Computed properties of Ti4MoPt3 (P4/mmm)

This crystal was built from Ti4MoCo3 (P4/mmm) by replacing Co by Pt.

Method
r2SCAN: meta-GGA DFT (VASP), gave the structure
PBEsol: plane-wave DFT (VASP), relaxed for itself
PET-OMat-S: machine-learned potential, relaxed for itself

Computing times, on virtual CPUs of a shared Intel Xeon server
Method | k-points | One run
r2SCAN (VASP) | 13×13×3 | not given
r2SCAN (GPAW) | 13×13×3 | 3.1 min on 8 CPUs
PBEsol (VASP) | 13×13×3 | not given
LAK (VASP) | 13×13×3 | not given
TM (VASP) | 13×13×3 | not given
PET-OMat-S | n/a | under 1 s on 1 CPU
One run is the wall time to compute the 8-atom cell from scratch, at fixed geometry with those k-points, plus any analysis of its bands, orbitals and charges, which differs between methods.

A machine-learned potential finds that this structure, once disturbed, distorts and gains at least 22 meV per atom. The density of states is a broadened average over interpolated bands, and can be 20% or more from the value at the Fermi level itself.

Structure
The crystal is tetragonal (P4/mmm). Its primitive cell in extended XYZ format, in Å:
8
Lattice="3.2647 0 0 0 3.2647 0 0 0 11.7897" pbc="T T T"
Ti 0 0 1.444
Ti 0 0 10.345
Ti 0 0 4.432
Ti 0 0 7.358
Pt 1.632 1.632 5.895
Pt 1.632 1.632 3.037
Pt 1.632 1.632 8.752
Mo 1.632 1.632 0

Properties
Formation energy (eV/atom): r2SCAN gives −0.771, PBEsol gives −0.718, PET-OMat-S gives −0.720
Volume per atom (Å³): r2SCAN gives 15.71, PBEsol gives 15.32, PET-OMat-S gives 15.88
Bulk modulus (GPa): PET-OMat-S gives 179
Density of states at E_F (states/eV per atom): r2SCAN gives 1.00, PBEsol gives 1.08

It has no band gap in r2SCAN, and the states at the Fermi level are mainly Ti d.

Stability
At 0 K, PET-OMat-S finds it unstable, with imaginary vibration in a supercell of 32 atoms (down to 81i cm⁻¹).